Relaxed structures: MgLa2SiO6

Films of MgLa2SiO6 with (100) faces were cut to different thicknesses. Each has the bulk's composition, and bare surfaces. Indices refer to the conventional cell of the ordered crystal (I4/m). The in-plane lattice was held at the bulk's, and all atoms relaxed.

MgLa2SiO6 (I4/m), relaxed in HSE06 (VASP):
{"group": "I4/m", "cell": {"a": 5.359, "c": 7.636}, "sites": [["La", "4d", 0, 0.5, 0.25], ["Mg", "2b", 0, 0, 0.5], ["O", "4e", 0, 0, 0.2343], ["O", "8h", 0.1996, 0.2685, 0], ["Si", "2a", 0, 0, 0]]}

The (100) surface of MgLa2SiO6 (I4/m), 5.4 Å film, relaxed in HSE06 (VASP):
20
Lattice="5.3591 0 0 0 7.6354 0 0 0 18.1309" pbc="T T F"
O 4.524 0 6.747
O 1.38 3.818 6.735
La 0.092 1.902 7.57
La 0.092 5.733 7.57
Mg 2.92 0 7.902
O 2.649 2.021 7.929
Si 2.531 3.818 7.948
O 2.649 5.615 7.929
O 4.202 3.818 8.349
O 1.067 0 8.752
O 1.612 3.818 9.379
O 3.836 0 9.782
Si 0.148 0 10.183
O 0.031 1.797 10.202
Mg 5.119 3.818 10.228
O 0.031 5.838 10.202
La 2.588 1.915 10.561
La 2.588 5.72 10.561
O 1.299 0 11.396
O 3.515 3.818 11.384

The (100) surface of MgLa2SiO6 (I4/m), 5.4 Å film, relaxed in PBEsol (Quantum ESPRESSO):
20
Lattice="5.354 0 0 0 7.6369 0 0 0 18.1309" pbc="T T F"
O 4.541 0 6.733
O 1.298 3.818 6.751
La 0.057 1.905 7.61
La 0.057 5.732 7.61
Mg 2.902 0 7.837
O 2.645 2.029 7.873
Si 2.502 3.818 7.935
O 2.645 5.608 7.873
O 4.169 3.818 8.438
O 1.092 0 8.752
O 1.585 3.818 9.378
O 3.862 0 9.693
Si 0.175 0 10.196
O 0.032 1.789 10.258
Mg 5.129 3.818 10.294
O 0.032 5.848 10.258
La 2.62 1.914 10.521
La 2.62 5.723 10.521
O 1.379 0 11.38
O 3.49 3.818 11.398

The (100) surface of MgLa2SiO6 (I4/m), 5.4 Å film, relaxed in r2SCAN (VASP):
20
Lattice="5.3703 0 0 0 7.6453 0 0 0 18.1309" pbc="T T F"
O 4.521 0 6.729
O 1.328 3.823 6.751
La 0.053 1.906 7.58
La 0.053 5.739 7.58
Mg 2.902 0 7.865
O 2.657 2.031 7.883
Si 2.517 3.823 7.944
O 2.657 5.614 7.883
O 4.183 3.823 8.427
O 1.081 0 8.749
O 1.604 3.823 9.382
O 3.872 0 9.704
Si 0.168 0 10.187
O 0.028 1.791 10.248
O 0.028 5.854 10.248
Mg 5.153 3.823 10.266
La 2.632 1.917 10.551
La 2.632 5.728 10.551
O 1.357 0 11.38
O 3.535 3.823 11.402

The (100) surface of MgLa2SiO6 (I4/m), 8.0 Å film, relaxed in HSE06 (VASP):
30
Lattice="5.3591 0 0 0 7.6354 0 0 0 20.8112" pbc="T T F"
O 4.616 0 6.654
O 1.226 3.818 6.794
Mg 2.894 0 7.681
La 0.037 1.874 7.651
La 0.037 5.762 7.651
O 2.671 2.042 7.752
O 2.671 5.593 7.752
Si 2.507 3.818 7.891
O 4.148 3.818 8.519
O 1.133 0 8.918
O 3.944 0 9.375
O 1.657 3.818 9.354
Si 0 0 10.406
O 0 1.79 10.406
La 2.68 1.822 10.406
Mg 0 3.818 10.406
O 0 5.845 10.406
La 2.68 5.813 10.406
O 1.415 0 11.436
O 3.702 3.818 11.457
O 4.226 0 11.893
O 1.211 3.818 12.293
Si 2.852 3.818 12.92
Mg 2.466 0 13.13
O 2.688 2.042 13.059
O 2.688 5.593 13.059
La 5.322 1.874 13.161
La 5.322 5.762 13.161
O 4.134 3.818 14.017
O 0.743 0 14.157

The (100) surface of MgLa2SiO6 (I4/m), 8.0 Å film, relaxed in PBEsol (Quantum ESPRESSO):
30
Lattice="5.354 0 0 0 7.6369 0 0 0 20.8112" pbc="T T F"
O 4.629 0 6.663
O 1.201 3.818 6.801
Mg 2.885 0 7.661
La 0.033 1.876 7.675
O 2.68 2.043 7.743
O 2.68 5.594 7.743
La 0.033 5.761 7.675
Si 2.505 3.818 7.888
O 4.149 3.818 8.553
O 1.145 0 8.919
O 3.937 0 9.366
O 1.654 3.818 9.359
Si 0 0 10.406
O 0 1.792 10.406
La 2.677 1.825 10.406
Mg 0 3.818 10.406
O 0 5.845 10.406
La 2.677 5.812 10.406
O 1.417 0 11.446
O 3.7 3.818 11.452
O 4.209 0 11.892
O 1.205 3.818 12.258
Si 2.849 3.818 12.923
Mg 2.469 0 13.15
La 5.321 1.876 13.137
O 2.674 2.043 13.068
O 2.674 5.594 13.068
La 5.321 5.761 13.137
O 4.153 3.818 14.01
O 0.725 0 14.149

The (100) surface of MgLa2SiO6 (I4/m), 8.0 Å film, relaxed in r2SCAN (VASP):
30
Lattice="5.3703 0 0 0 7.6453 0 0 0 20.8112" pbc="T T F"
O 4.607 0 6.649
O 1.212 3.823 6.789
La 0.019 1.878 7.647
La 0.019 5.767 7.647
Mg 2.884 0 7.679
O 2.683 2.049 7.733
O 2.683 5.597 7.733
Si 2.505 3.823 7.883
O 4.143 3.823 8.556
O 1.144 0 8.914
O 1.646 3.823 9.343
O 3.956 0 9.365
Si 0 0 10.406
O 0 1.791 10.406
La 2.685 1.832 10.406
Mg 0 3.823 10.406
La 2.685 5.814 10.406
O 0 5.854 10.406
O 1.415 0 11.446
O 3.725 3.823 11.469
O 4.226 0 11.898
O 1.227 3.823 12.256
Si 2.866 3.823 12.928
Mg 2.486 0 13.132
O 2.687 2.049 13.078
O 2.687 5.597 13.078
La 5.352 1.878 13.164
La 5.352 5.767 13.164
O 4.158 3.823 14.022
O 0.764 0 14.162

The (100) surface of MgLa2SiO6 (I4/m), 10.7 Å film, relaxed in HSE06 (VASP):
40
Lattice="5.3591 0 0 0 7.6354 0 0 0 23.4915" pbc="T T F"
O 4.608 0 6.656
O 1.209 3.818 6.782
La 0.028 1.875 7.647
La 0.028 5.761 7.647
Mg 2.89 0 7.695
O 2.686 2.054 7.731
O 2.686 5.581 7.731
Si 2.499 3.818 7.874
O 4.135 3.818 8.569
O 1.13 0 8.901
O 1.644 3.818 9.324
O 3.934 0 9.389
Si 0.02 0 10.391
O 0.011 1.787 10.384
La 2.683 1.867 10.414
Mg 5.332 3.818 10.381
O 0.011 5.848 10.384
La 2.683 5.768 10.414
O 1.467 0 11.435
O 3.724 3.818 11.608
O 4.315 0 11.884
O 1.213 3.818 12.057
Mg 2.706 0 13.111
O 2.668 2.031 13.107
La 5.356 1.951 13.078
Si 2.659 3.818 13.101
O 2.668 5.605 13.107
La 5.356 5.685 13.078
O 4.105 3.818 14.102
O 1.035 0 14.167
O 1.55 3.818 14.591
O 3.904 0 14.923
Si 0.18 0 15.617
O 5.353 1.764 15.761
La 2.652 1.943 15.845
Mg 5.148 3.818 15.796
La 2.652 5.692 15.845
O 5.353 5.872 15.761
O 1.471 0 16.71
O 3.43 3.818 16.835

The (100) surface of MgLa2SiO6 (I4/m), 10.7 Å film, relaxed in PBEsol (Quantum ESPRESSO):
40
Lattice="5.354 0 0 0 7.6369 0 0 0 23.4915" pbc="T T F"
O 4.622 0 6.669
O 1.185 3.818 6.791
Mg 2.883 0 7.679
La 0.026 1.876 7.675
O 2.691 2.053 7.726
O 2.691 5.584 7.726
La 0.026 5.761 7.675
Si 2.496 3.818 7.874
O 4.132 3.818 8.601
O 1.142 0 8.904
O 1.639 3.818 9.333
O 3.928 0 9.384
Si 0.024 0 10.396
O 0.014 1.791 10.387
La 2.682 1.869 10.412
Mg 5.322 3.818 10.385
O 0.014 5.846 10.387
La 2.682 5.768 10.412
O 1.474 0 11.441
O 3.719 3.818 11.607
O 4.312 0 11.884
O 1.203 3.818 12.051
Mg 2.709 0 13.107
La 5.349 1.95 13.079
O 2.663 2.028 13.105
Si 2.653 3.818 13.096
O 2.663 5.609 13.105
La 5.349 5.687 13.079
O 4.103 3.818 14.108
O 1.038 0 14.159
O 1.535 3.818 14.587
O 3.899 0 14.891
Si 0.181 0 15.618
O 5.34 1.765 15.765
La 2.651 1.943 15.817
Mg 5.148 3.818 15.813
La 2.651 5.694 15.817
O 5.34 5.872 15.765
O 1.492 0 16.7
O 3.409 3.818 16.822

The (100) surface of MgLa2SiO6 (I4/m), 10.7 Å film, relaxed in r2SCAN (VASP):
40
Lattice="5.3703 0 0 0 7.6453 0 0 0 23.4915" pbc="T T F"
O 4.608 0 6.65
O 1.202 3.823 6.772
La 0.018 1.88 7.639
La 0.018 5.765 7.639
Mg 2.888 0 7.689
O 2.699 2.059 7.711
O 2.699 5.586 7.711
Si 2.501 3.823 7.865
O 4.133 3.823 8.597
O 1.146 0 8.9
O 1.634 3.823 9.31
O 3.95 0 9.373
Si 0.02 0 10.389
O 0.012 1.791 10.384
La 2.69 1.873 10.413
Mg 5.344 3.823 10.38
La 2.69 5.772 10.413
O 0.012 5.855 10.384
O 1.462 0 11.447
O 3.745 3.823 11.616
O 4.311 0 11.875
O 1.224 3.823 12.045
Mg 2.712 0 13.112
La 5.366 1.95 13.079
O 2.673 2.032 13.107
Si 2.665 3.823 13.103
O 2.673 5.613 13.107
La 5.366 5.695 13.079
O 4.106 3.823 14.119
O 1.051 0 14.181
O 1.539 3.823 14.591
O 3.923 0 14.894
Si 0.184 0 15.627
O 5.357 1.763 15.78
Mg 5.168 3.823 15.802
O 5.357 5.882 15.78
La 2.668 1.943 15.852
La 2.668 5.703 15.852
O 1.483 0 16.72
O 3.447 3.823 16.842
